Relaxed structures: Zn2Si3O8

In Zn2Si3O8, one Zn atom in 6 was replaced by Ga or Cd. All runs used one cell of 39 atoms, in which the atoms and the lattice relaxed.

Zn2Si3O8 (C2/m), relaxed in GAM (VASP):
{"group": "C2/m", "cell": {"a": 12.464, "b": 2.791, "c": 9.297, "beta": 126.45}, "sites": [["O", "4i", 0.0571, 0.5, 0.9384], ["O", "4i", 0.1351, 0, 0.6798], ["O", "4i", 0.1579, 0, 0.228], ["O", "4i", 0.1592, 0.5, 0.465], ["Si", "2a", 0, 0, 0], ["Si", "4i", 0.2448, 0, 0.6355], ["Zn", "4i", 0.0537, 0.5, 0.7256]]}

Zn2Si3O8 (C2/m), relaxed in r2SCAN+D3(BJ)-ATM (our DFT code):
{"group": "C2/m", "cell": {"a": 12.24, "b": 2.746, "c": 9.178, "beta": 126.53}, "sites": [["O", "4i", 0.0591, 0.5, 0.9391], ["O", "4i", 0.1322, 0, 0.6787], ["O", "4i", 0.1575, 0, 0.2275], ["O", "4i", 0.1578, 0.5, 0.4637], ["Si", "2a", 0, 0, 0], ["Si", "4i", 0.2438, 0, 0.6336], ["Zn", "4i", 0.0538, 0.5, 0.7276]]}

Zn2Si3O8 (C2/m), relaxed in r2SCANh (our DFT code):
{"group": "C2/m", "cell": {"a": 12.251, "b": 2.743, "c": 9.158, "beta": 126.46}, "sites": [["O", "4i", 0.058, 0.5, 0.9377], ["O", "4i", 0.1323, 0, 0.6785], ["O", "4i", 0.1578, 0, 0.2272], ["O", "4i", 0.1582, 0.5, 0.4639], ["Si", "2a", 0, 0, 0], ["Si", "4i", 0.2441, 0, 0.6339], ["Zn", "4i", 0.0531, 0.5, 0.7261]]}

Ga substituting for Zn in Zn2Si3O8 (C2/m), 1 in 6, spin-polarized, relaxed in HSE06 (our DFT code):
39
Lattice="6.2274 4.1161 0.0598 -6.2274 4.1161 -0.0598 0.7883 -4.1161 7.403" pbc="T T T"
O -1.032 1.372 0.473
O -1.039 4.112 0.464
O -1.039 6.864 0.464
O 0.728 5.488 1.636
O 0.735 -0.004 1.679
O 0.735 2.748 1.679
Zn -2.17 1.372 2.009
Zn -2.17 4.109 2.007
Zn 4.058 2.751 2.067
O 2.81 1.372 2.382
O -3.422 2.738 2.357
O 2.806 4.122 2.417
Si -5.062 2.735 2.632
Si 1.185 1.372 2.696
Si 1.166 4.125 2.692
O -0.594 4.075 3.436
O -0.558 1.372 3.46
O 5.634 2.785 3.496
O 1.206 5.488 3.873
O 1.321 -0.001 3.951
O 1.321 2.746 3.951
Si -0.36 -0.005 4.7
Si 5.798 1.372 4.734
Si -0.36 2.749 4.7
O 4.171 1.372 5.056
O -1.954 0 5.185
O -1.954 2.744 5.185
Zn 2.921 -0.022 5.328
Ga -3.189 1.372 5.341
Zn 2.921 2.766 5.328
O 0.074 -1.395 5.711
O 0.104 1.372 5.717
O 0.074 4.139 5.711
O 1.832 -0.008 6.918
O 1.832 2.752 6.918
O 1.867 -2.744 6.988
Si 0.794 -1.369 7.396
Si 0.798 1.372 7.388
Si 0.794 4.113 7.396

Ga substituting for Zn in Zn2Si3O8 (C2/m), 1 in 6, spin-polarized, relaxed in PBEsol (our DFT code):
39
Lattice="6.2248 4.1318 0.0511 -6.2248 4.1318 -0.0511 0.7775 -4.1318 7.4198" pbc="T T T"
O -1.042 1.377 0.476
O -1.049 4.13 0.471
O -1.049 6.889 0.471
O 0.741 -0.004 1.68
O 0.741 2.759 1.68
O 0.738 5.509 1.65
Zn -2.149 1.377 2.029
Zn -2.156 4.125 2.026
Zn 4.069 2.761 2.077
O 2.826 1.377 2.385
O -3.4 2.749 2.374
O 2.825 4.138 2.425
Si -5.045 2.749 2.647
Si 1.195 1.377 2.701
Si 1.179 4.138 2.698
O -0.592 4.104 3.44
O -0.566 1.377 3.455
O 5.633 2.783 3.491
O 1.239 5.509 3.912
O 1.323 0 3.965
O 1.323 2.755 3.965
Si -0.379 -0.003 4.707
Si 5.778 1.377 4.742
Si -0.379 2.758 4.707
O 4.145 1.377 5.064
O -1.992 0.002 5.161
O -1.992 2.753 5.161
Zn 2.904 -0.017 5.347
Ga -3.241 1.377 5.321
Zn 2.904 2.771 5.347
O 0.051 -1.396 5.729
O 0.077 1.377 5.731
O 0.051 4.15 5.729
O 1.824 -0.004 6.937
O 1.824 2.759 6.937
O 1.854 -2.755 6.991
Si 0.779 -1.373 7.415
Si 0.783 1.377 7.409
Si 0.779 4.127 7.415

Ga substituting for Zn in Zn2Si3O8 (C2/m), 1 in 6, spin-polarized, relaxed in r2SCAN (our DFT code):
39
Lattice="6.2277 4.1166 0.0577 -6.2277 4.1166 -0.0577 0.7858 -4.1166 7.4076" pbc="T T T"
O -1.036 1.372 0.473
O -1.043 4.113 0.464
O -1.043 6.865 0.464
O 0.731 5.489 1.635
O 0.738 -0.004 1.678
O 0.738 2.749 1.678
Zn -2.156 1.372 2.019
Zn -2.16 4.108 2.011
Zn 4.067 2.753 2.069
O 2.819 1.372 2.382
O -3.413 2.738 2.362
O 2.815 4.123 2.42
Si -5.054 2.735 2.633
Si 1.193 1.372 2.695
Si 1.173 4.126 2.69
O -0.602 4.076 3.437
O -0.568 1.372 3.461
O 5.626 2.785 3.495
O 1.207 5.489 3.876
O 1.321 -0.001 3.953
O 1.321 2.745 3.953
Si -0.37 -0.005 4.704
Si 5.788 1.372 4.737
Si -0.37 2.749 4.704
O 4.161 1.372 5.065
O -1.964 -0.001 5.196
O -1.964 2.746 5.196
Zn 2.909 -0.022 5.323
Ga -3.202 1.372 5.34
Zn 2.909 2.766 5.323
O 0.07 -1.395 5.715
O 0.1 1.372 5.721
O 0.07 4.14 5.715
O 1.835 -0.008 6.921
O 1.835 2.752 6.921
O 1.869 -2.744 6.992
Si 0.791 -1.369 7.4
Si 0.797 1.372 7.391
Si 0.791 4.113 7.4

Ga substituting for Zn in Zn2Si3O8 (C2/m), 1 in 6, spin-polarized, relaxed in GAM (VASP):
39
Lattice="6.2965 4.1785 0.0117 -6.2965 4.1785 -0.0117 0.7388 -4.1785 7.5121" pbc="T T T"
Si -0.011 2.791 0.002
Si 6.285 4.174 0.014
O -1.066 1.393 0.468
O -1.062 4.176 0.461
O -1.062 6.967 0.461
O 0.714 -0.008 1.72
O 0.714 2.793 1.72
O 0.711 5.571 1.682
Zn -2.214 1.393 2.049
Zn 4.087 2.79 2.068
Zn -2.21 4.174 2.056
O 2.803 1.393 2.392
O -3.493 2.783 2.405
O 2.803 4.181 2.417
Si 1.186 1.393 2.721
Si -5.119 2.775 2.712
Si 1.177 4.19 2.724
O -0.576 1.393 3.503
O 5.688 2.805 3.507
O -0.608 4.159 3.496
O 1.246 5.571 3.948
O 1.312 -0.004 4.009
O 1.312 2.79 4.009
Si -0.397 -0.005 4.762
Si 5.826 1.393 4.776
Si -0.397 2.79 4.762
O 4.204 1.393 5.117
O -2.015 0.003 5.177
O -2.015 2.783 5.177
Zn 2.929 -0.016 5.441
Zn 2.929 2.802 5.441
Ga -3.256 1.393 5.482
O 0.03 -1.409 5.789
O 0.052 1.393 5.791
O 0.03 4.194 5.789
O 1.782 -0.005 7.044
O 1.782 2.79 7.044
O 1.791 -2.786 7.112
Si 0.74 1.393 7.503

Ga substituting for Zn in Zn2Si3O8 (C2/m), 1 in 6, spin-polarized, relaxed in r2SCAN+D3(BJ)-ATM (our DFT code):
39
Lattice="6.2094 4.1103 0.0518 -6.2094 4.1103 -0.0518 0.7766 -4.1103 7.3935" pbc="T T T"
O -1.036 1.37 0.467
O -1.044 4.107 0.457
O -1.044 6.854 0.457
O 0.723 5.48 1.633
O 0.729 -0.004 1.675
O 0.729 2.744 1.675
Zn -2.149 1.37 2.014
Zn -2.157 4.102 2.002
Zn 4.052 2.749 2.054
O 2.809 1.37 2.374
O -3.405 2.733 2.361
O 2.804 4.117 2.413
Si -5.043 2.731 2.633
Si 1.186 1.37 2.69
Si 1.166 4.119 2.685
O -0.607 4.068 3.431
O -0.574 1.37 3.455
O 5.602 2.782 3.482
O 1.315 0 3.945
O 1.315 2.741 3.945
O 1.199 5.48 3.87
Si -0.374 -0.005 4.696
Si 5.767 1.37 4.722
Si -0.374 2.745 4.696
O 4.144 1.37 5.052
O -1.961 -0.001 5.199
O -1.961 2.742 5.199
Zn 2.895 -0.022 5.312
Ga -3.199 1.37 5.338
Zn 2.895 2.762 5.312
O 0.069 -1.394 5.704
O 0.1 1.37 5.708
O 0.069 4.134 5.704
O 1.829 -0.008 6.913
O 1.829 2.748 6.913
O 1.864 -2.74 6.982
Si 0.783 -1.366 7.385
Si 0.789 1.37 7.376
Si 0.783 4.107 7.385

Ga substituting for Zn in Zn2Si3O8 (C2/m), 1 in 6, spin-polarized, relaxed in r2SCANh (our DFT code):
39
Lattice="6.2137 4.1052 0.0648 -6.2137 4.1052 -0.0648 0.7927 -4.1052 7.385" pbc="T T T"
O -1.028 1.368 0.473
O -1.036 4.101 0.462
O -1.036 6.846 0.462
O 0.73 5.474 1.627
O 0.738 -0.004 1.673
O 0.738 2.74 1.673
Zn -2.146 1.368 2.019
Zn -2.154 4.097 2.004
Zn 4.06 2.745 2.069
O -3.407 2.73 2.349
O 2.813 1.368 2.377
O 2.807 4.112 2.414
Si -5.044 2.727 2.616
Si 1.191 1.368 2.687
Si 1.17 4.115 2.681
O -0.599 4.059 3.426
O -0.565 1.368 3.453
O 5.614 2.783 3.491
O 1.32 0 3.941
O 1.32 2.737 3.941
O 1.195 5.474 3.858
Si -0.363 -0.006 4.692
Si 5.783 1.368 4.728
Si -0.363 2.742 4.692
O 4.159 1.368 5.048
O -1.949 -0.003 5.195
O -1.949 2.739 5.195
Zn 2.907 -0.022 5.298
Ga -3.179 1.368 5.329
Zn 2.907 2.759 5.298
O 0.078 -1.393 5.697
O 0.109 1.368 5.703
O 0.078 4.13 5.697
O 1.839 -0.009 6.896
O 1.839 2.745 6.896
O 1.877 -2.737 6.969
Si 0.8 -1.365 7.376
Si 0.806 1.368 7.366
Si 0.8 4.102 7.376

Cd substituting for Zn in Zn2Si3O8 (C2/m), 1 in 6, relaxed in HSE06 (our DFT code):
39
Lattice="6.2086 4.137 -0.0221 -6.2086 4.137 0.0221 0.6873 -4.137 7.4051" pbc="T T T"
Si -0.047 2.755 0.026
Si 6.162 4.14 0.004
O -1.125 1.379 0.487
O -1.071 4.139 0.464
O -1.071 6.893 0.464
O 0.705 5.516 1.645
O 0.681 -0.009 1.695
O 0.681 2.767 1.695
Zn 4.018 2.761 2.024
Zn -2.19 4.134 2.046
Zn -2.198 1.379 2.072
O 2.765 1.379 2.344
O -3.443 2.761 2.388
O 2.765 4.134 2.366
Si 1.15 1.379 2.705
Si -5.068 2.751 2.711
Si 1.141 4.144 2.688
O -0.568 1.379 3.441
O 5.632 2.75 3.396
O -0.577 4.145 3.418
O -4.962 1.379 3.927
O 1.291 -0.003 3.966
O 1.291 2.761 3.966
Si -0.411 -0.013 4.681
Si 5.744 1.379 4.651
Si -0.411 2.771 4.681
O -2.012 -0.09 4.993
O 4.126 1.379 4.993
O -2.012 2.848 4.993
Zn 2.895 0.016 5.408
Cd -3.352 1.379 5.447
Zn 2.895 2.742 5.408
O 0.021 -1.403 5.712
O -0.006 1.379 5.72
O 0.021 4.161 5.712
O 1.725 -0.011 6.934
O 1.725 2.769 6.934
O 1.669 -2.758 7.077
Si 0.685 1.379 7.394

Cd substituting for Zn in Zn2Si3O8 (C2/m), 1 in 6, relaxed in PBEsol (our DFT code):
39
Lattice="6.2094 4.1487 -0.0214 -6.2094 4.1487 0.0214 0.6882 -4.1487 7.4233" pbc="T T T"
Si -0.05 2.763 0.028
Si 6.159 4.151 0.006
O -1.134 1.383 0.49
O -1.079 4.152 0.468
O -1.079 6.911 0.468
O 0.715 5.532 1.648
O 0.689 -0.01 1.698
O 0.689 2.775 1.698
Zn 4.036 2.769 2.039
Zn -2.181 1.383 2.089
Zn -2.173 4.146 2.061
O 2.786 1.383 2.346
O -3.423 2.77 2.391
O 2.787 4.145 2.37
Si 1.165 1.383 2.709
Si -5.053 2.758 2.716
Si 1.156 4.157 2.695
O -0.574 1.383 3.445
O 5.628 2.757 3.4
O -0.581 4.157 3.422
O -4.954 1.383 3.94
O 1.301 -0.003 3.979
O 1.301 2.769 3.979
Si -0.422 -0.014 4.692
Si 5.733 1.383 4.664
Si -0.422 2.779 4.692
O -2.033 -0.097 4.991
O 4.106 1.383 5.002
O -2.033 2.862 4.991
Zn 2.876 0.016 5.415
Zn 2.876 2.749 5.415
Cd -3.354 1.383 5.471
O 0.013 -1.407 5.728
O -0.019 1.383 5.736
O 0.013 4.173 5.728
O 1.729 -0.012 6.949
O 1.729 2.777 6.949
O 1.675 -2.766 7.1
Si 0.684 1.383 7.413

Cd substituting for Zn in Zn2Si3O8 (C2/m), 1 in 6, relaxed in r2SCAN (our DFT code):
39
Lattice="6.1978 4.1373 -0.0397 -6.1978 4.1373 0.0397 0.6651 -4.1373 7.4123" pbc="T T T"
Si -0.053 2.756 0.029
Si 6.145 4.14 -0.011
O -1.139 1.379 0.485
O -1.08 4.141 0.46
O -1.08 6.892 0.46
O 0.698 5.516 1.647
O 0.671 -0.011 1.699
O 0.671 2.769 1.699
Zn 4.016 2.761 2.013
Zn -2.191 1.379 2.085
Zn -2.182 4.135 2.053
O 2.762 1.379 2.334
O -3.435 2.763 2.395
O 2.763 4.132 2.355
Si 1.149 1.379 2.704
Si -5.056 2.749 2.73
Si 1.142 4.146 2.69
O -0.581 1.379 3.442
O 5.61 2.748 3.38
O -0.588 4.147 3.42
O -4.952 1.379 3.949
O 1.286 -0.003 3.971
O 1.286 2.761 3.971
Si 5.715 1.379 4.638
Si -0.429 -0.014 4.684
Si -0.429 2.772 4.684
O -2.032 -0.095 4.986
O 4.096 1.379 4.984
O -2.032 2.853 4.986
Zn 2.866 0.017 5.41
Zn 2.866 2.741 5.41
Cd -3.352 1.379 5.503
O 0.005 -1.403 5.718
O -0.026 1.379 5.725
O 0.005 4.161 5.718
O 1.708 -0.012 6.944
O 1.708 2.77 6.944
O 1.644 -2.758 7.099
Si 0.663 1.379 7.401

Cd substituting for Zn in Zn2Si3O8 (C2/m), 1 in 6, relaxed in GAM (VASP):
39
Lattice="6.2885 4.2022 -0.0276 -6.2885 4.2022 0.0276 0.6899 -4.2022 7.5062" pbc="T T T"
Si -0.051 2.796 0.028
Si 6.237 4.208 0.001
O -1.139 1.401 0.488
O -1.075 4.199 0.459
O -1.075 7.007 0.459
O 0.684 -0.01 1.727
O 0.684 2.811 1.727
O 0.705 5.603 1.668
Zn 4.064 2.804 2.044
Zn -2.231 1.401 2.114
Zn -2.224 4.2 2.072
O 2.779 1.401 2.371
O -3.51 2.806 2.417
O 2.778 4.197 2.39
Si 1.166 1.401 2.731
Si -5.133 2.792 2.739
Si 1.156 4.212 2.711
O 5.702 2.791 3.441
O -0.575 1.401 3.495
O -0.586 4.212 3.469
O 1.299 -0.003 4.019
O -5.031 1.401 3.971
O 1.299 2.804 4.019
Si 5.808 1.401 4.719
Si -0.421 -0.014 4.758
Si -0.421 2.815 4.758
O -2.018 -0.088 5.074
O 4.194 1.401 5.065
O -2.018 2.889 5.074
Zn 2.93 0.014 5.471
Cd -3.397 1.401 5.531
Zn 2.93 2.787 5.471
O 0.024 -1.428 5.782
O -0.002 1.401 5.795
O 0.024 4.23 5.782
O 1.737 -0.012 7.038
O 1.737 2.814 7.038
O 1.669 -2.801 7.186
Si 0.696 1.401 7.491

Cd substituting for Zn in Zn2Si3O8 (C2/m), 1 in 6, relaxed in r2SCAN+D3(BJ)-ATM (our DFT code):
39
Lattice="6.1691 4.1316 -0.0581 -6.1691 4.1316 0.0581 0.6399 -4.1316 7.4015" pbc="T T T"
Si -0.057 2.753 0.03
Si 6.112 4.133 -0.028
O -1.087 4.137 0.45
O -1.087 6.881 0.45
O -1.148 1.377 0.475
O 0.68 5.509 1.648
O 0.651 -0.012 1.699
O 0.651 2.767 1.699
Zn 3.991 2.756 1.989
Zn -2.178 4.13 2.047
Zn -2.188 1.377 2.08
O 2.741 1.377 2.321
O 2.743 4.125 2.336
O -3.426 2.761 2.394
Si 1.134 1.377 2.699
Si -5.038 2.744 2.747
Si 1.131 4.142 2.689
O -0.59 1.377 3.435
O 5.572 2.742 3.358
O -0.597 4.144 3.416
O 1.274 -0.003 3.965
O -4.929 1.377 3.966
O 1.274 2.757 3.965
Si 5.678 1.377 4.614
Si -0.44 -0.014 4.674
Si -0.44 2.769 4.674
O -2.043 -0.095 4.971
O 4.063 1.377 4.967
O -2.043 2.85 4.971
Zn 2.838 0.017 5.406
Zn 2.838 2.737 5.406
Cd -3.332 1.377 5.55
O -0.005 -1.4 5.709
O -0.039 1.377 5.714
O -0.005 4.154 5.709
O 1.686 -0.012 6.942
O 1.686 2.766 6.942
O 1.618 -2.754 7.102
Si 0.638 1.377 7.391

Cd substituting for Zn in Zn2Si3O8 (C2/m), 1 in 6, relaxed in r2SCANh (our DFT code):
39
Lattice="6.1824 4.1264 -0.0389 -6.1824 4.1264 0.0389 0.6643 -4.1264 7.3911" pbc="T T T"
Si -0.052 2.749 0.028
Si 6.13 4.129 -0.011
O -1.135 1.375 0.484
O -1.076 4.13 0.459
O -1.076 6.874 0.459
O 0.695 5.502 1.642
O 0.668 -0.01 1.694
O 0.668 2.761 1.694
Zn 4.005 2.753 2.009
Zn -2.177 4.124 2.048
Zn -2.185 1.375 2.081
O 2.753 1.375 2.33
O -3.428 2.756 2.39
O 2.754 4.122 2.351
Si 1.144 1.375 2.696
Si -5.045 2.742 2.722
Si 1.137 4.135 2.683
O -0.578 1.375 3.432
O 5.597 2.741 3.371
O -0.586 4.136 3.41
O -4.942 1.375 3.938
O 1.282 -0.003 3.96
O 1.282 2.754 3.96
Si 5.703 1.375 4.625
Si -0.426 -0.014 4.671
Si -0.426 2.765 4.671
O -2.024 -0.093 4.974
O 4.089 1.375 4.969
O -2.024 2.844 4.974
Zn 2.86 0.017 5.391
Zn 2.86 2.734 5.391
Cd -3.345 1.375 5.482
O 0.007 -1.399 5.701
O -0.023 1.375 5.708
O 0.007 4.15 5.701
O 1.704 -0.012 6.923
O 1.704 2.763 6.923
O 1.641 -2.751 7.077
Si 0.662 1.375 7.38
